Relaxed structures: Zn4S2SeTe

One point defect at a time was put into Zn4S2SeTe: S vacancy; Se-on-S antisite; S-on-Te antisite. The perfect cell has 32 atoms. Its lattice was held, and the atoms relaxed.

Zn4S2SeTe (Pmm2), relaxed in r2SCAN (VASP):
{"group": "Pmm2", "cell": {"a": 4.0, "b": 7.995, "c": 5.608}, "sites": [["S", "2h", 0.5, 0.2416, 0.9999], ["Se", "1a", 0, 0, 0.5002], ["Te", "1b", 0, 0.5, 0.5], ["Zn", "1c", 0.5, 0, 0.7536], ["Zn", "1d", 0.5, 0.5, 0.7915], ["Zn", "2g", 0, 0.2373, 0.2275]]}

Zn4S2SeTe (Pmm2), relaxed in PBEsol (VASP):
{"group": "Pmm2", "cell": {"a": 3.972, "b": 7.941, "c": 5.586}, "sites": [["S", "2h", 0.5, 0.2417, 0.9997], ["Se", "1a", 0, 0, 0.5002], ["Te", "1b", 0, 0.5, 0.4997], ["Zn", "1c", 0.5, 0, 0.7542], ["Zn", "1d", 0.5, 0.5, 0.792], ["Zn", "2g", 0, 0.2374, 0.2272]]}

A neutral S vacancy in Zn4S2SeTe (Pmm2), 32-atom cell, relaxed in r2SCAN (VASP):
31
Lattice="0 7.9951 5.6083 0 -7.9951 5.6083 8.0003 0 5.6083" pbc="T T T"
Se 0.04 0.122 2.712
Te 0.138 -3.995 2.956
Zn 2 -0.026 4.213
Zn 5.945 0.053 4.23
Zn 2 3.935 4.42
Zn 2 -4.591 4.964
S 2 -1.95 5.578
S 6.014 -1.909 5.602
S 2 1.924 5.621
S 6.019 1.973 5.619
S 2 5.989 5.652
Zn 0.199 -5.936 6.707
Zn 0.019 -1.854 6.828
Zn 3.981 -1.854 6.828
Zn 4.007 2 6.917
Zn 7.982 -1.898 6.963
Se 3.96 -7.873 8.321
Te 4.003 -3.949 8.387
Se 4.034 0.035 8.409
Te 3.862 4 8.564
Zn 2 -0.509 9.542
Zn 6.056 0.053 9.838
Zn 6.019 -3.985 10.017
Zn 5.981 4.01 10.017
S 5.986 -1.909 11.21
S 5.981 1.973 11.227
Zn 3.802 2.059 12.315
Zn 7.993 2 12.525
Zn 4.018 -1.898 12.571
Te 7.998 -3.949 13.995
Se 7.967 0.035 14.017

A neutral S vacancy in Zn4S2SeTe (Pmm2), 32-atom cell, relaxed in PBEsol (VASP):
31
Lattice="0 7.9412 5.5863 0 -7.9412 5.5863 7.9449 0 5.5863" pbc="T T T"
Se 0.04 0.129 2.699
Te 0.153 -3.967 2.95
Zn 1.986 -0.037 4.189
Zn 5.902 0.053 4.219
Zn 1.986 3.91 4.407
Zn 1.986 -4.533 4.958
S 1.986 -1.963 5.547
S 5.972 -1.901 5.579
S 1.986 1.902 5.596
S 5.991 1.96 5.603
S 1.986 5.945 5.636
Zn 0.231 -5.891 6.668
Zn 0.02 -1.845 6.803
Zn 3.952 -1.845 6.803
Zn 7.927 -1.885 6.935
Zn 3.983 1.991 6.883
Se 3.933 -7.812 8.285
Te 3.976 -3.927 8.354
Se 4.011 0.037 8.372
Te 3.82 3.975 8.536
Zn 1.986 -0.491 9.518
Zn 6.015 0.053 9.805
Zn 5.983 -3.964 9.978
Zn 5.934 3.977 9.978
S 5.945 -1.902 11.165
S 5.927 1.96 11.189
Zn 3.741 2.05 12.254
Zn 3.991 -1.885 12.522
Zn 7.935 1.991 12.469
Te 7.942 -3.927 13.94
Se 7.907 0.037 13.958

A neutral Se-on-S antisite in Zn4S2SeTe (Pmm2), 32-atom cell, relaxed in r2SCAN (VASP):
32
Lattice="0 7.9951 5.6083 0 -7.9951 5.6083 8.0003 0 5.6083" pbc="T T T"
Zn 2 0.015 4.221
Zn 6.003 -0.006 4.235
Zn 2 -3.913 4.399
Zn 2 3.983 4.437
S 2 -1.901 5.611
S 6.001 -1.931 5.607
S 2 1.931 5.606
S 5.974 1.932 5.604
Zn 4.006 -1.9 6.877
Zn 0.014 1.895 6.886
Zn 3.986 1.895 6.886
Zn 7.919 1.894 6.933
Te 4.006 -3.987 8.422
Te 7.99 -3.992 8.401
Se 4.011 -0.008 8.402
Se 7.991 -0.015 8.426
Te 4.01 4.003 8.401
Te 7.994 4.008 8.422
Se 4.009 7.98 8.426
Zn 2 -0.07 9.789
Zn 5.997 -0.006 9.843
Zn 6.002 -3.992 10.052
Zn 5.998 4.003 10.052
S 2 -1.954 11.214
S 6 -1.931 11.216
Se 2 1.935 11.219
S 6.026 1.932 11.213
Zn 4.003 -1.897 12.485
Zn 7.994 -1.9 12.485
Zn 4.082 1.894 12.541
Zn 7.998 6.098 12.485
Se 7.989 -0.008 14.01

A neutral Se-on-S antisite in Zn4S2SeTe (Pmm2), 32-atom cell, relaxed in PBEsol (VASP):
32
Lattice="0 7.9412 5.5863 0 -7.9412 5.5863 7.9449 0 5.5863" pbc="T T T"
Zn 1.986 0.018 4.208
Zn 5.961 -0.006 4.22
Zn 1.986 -3.882 4.381
Zn 1.986 3.957 4.423
S 1.986 -1.886 5.59
S 5.96 -1.919 5.585
S 1.986 1.92 5.585
S 5.93 1.92 5.581
Zn 3.98 -1.888 6.848
Zn 0.015 1.884 6.858
Zn 3.958 1.884 6.858
Zn 7.863 1.882 6.902
Te 3.978 -3.96 8.388
Te 7.933 -3.965 8.368
Se 3.985 -0.009 8.369
Se 7.937 -0.015 8.393
Te 3.985 3.976 8.368
Te 7.939 3.981 8.388
Se 3.981 7.926 8.393
Zn 1.986 -0.075 9.751
Zn 5.957 -0.006 9.807
Zn 5.959 -3.966 10.017
Zn 5.958 3.976 10.017
S 1.986 -1.943 11.172
S 5.958 -1.919 11.171
Se 1.986 1.923 11.171
S 5.987 1.92 11.168
Zn 3.976 -1.885 12.435
Zn 7.938 -1.888 12.435
Zn 7.942 6.056 12.435
Zn 4.055 1.882 12.488
Se 7.933 -0.009 13.956

A neutral S-on-Te antisite in Zn4S2SeTe (Pmm2), 32-atom cell, relaxed in r2SCAN (VASP):
{"group": "Fmm2", "cell": {"a": 15.99, "b": 16.001, "c": 11.217}, "sites": [["S", "4a", 0, 0, 0.9995], ["S", "16e", 0.1273, 0.1234, 0.2462], ["S", "16e", 0.1276, 0.1232, 0.7538], ["Se", "8b", 0.25, 0.25, 0.5], ["Se", "8d", 0.2472, 0, 0.0002], ["Te", "4a", 0, 0, 0.5001], ["Te", "8c", 0, 0.2475, 0], ["Zn", "8c", 0, 0.115, 0.8672], ["Zn", "8c", 0, 0.1263, 0.3541], ["Zn", "8d", 0.1209, 0, 0.124], ["Zn", "8d", 0.1328, 0, 0.6365], ["Zn", "16e", 0.1306, 0.2487, 0.6378], ["Zn", "16e", 0.2487, 0.124, 0.3713]]}

A neutral S-on-Te antisite in Zn4S2SeTe (Pmm2), 32-atom cell, relaxed in PBEsol (VASP):
{"group": "Fmm2", "cell": {"a": 15.882, "b": 15.89, "c": 11.173}, "sites": [["S", "4a", 0, 0, 0.9999], ["S", "16e", 0.1274, 0.1232, 0.754], ["S", "16e", 0.1274, 0.1235, 0.246], ["Se", "8b", 0.25, 0.25, 0.5], ["Se", "8d", 0.2473, 0, 0.0001], ["Te", "4a", 0, 0, 0.5], ["Te", "8c", 0, 0.2477, 0.9999], ["Zn", "8c", 0, 0.1149, 0.8676], ["Zn", "8c", 0, 0.1263, 0.3536], ["Zn", "8d", 0.1208, 0, 0.1242], ["Zn", "8d", 0.1327, 0, 0.6366], ["Zn", "16e", 0.1304, 0.2484, 0.638], ["Zn", "16e", 0.2487, 0.1241, 0.371]]}
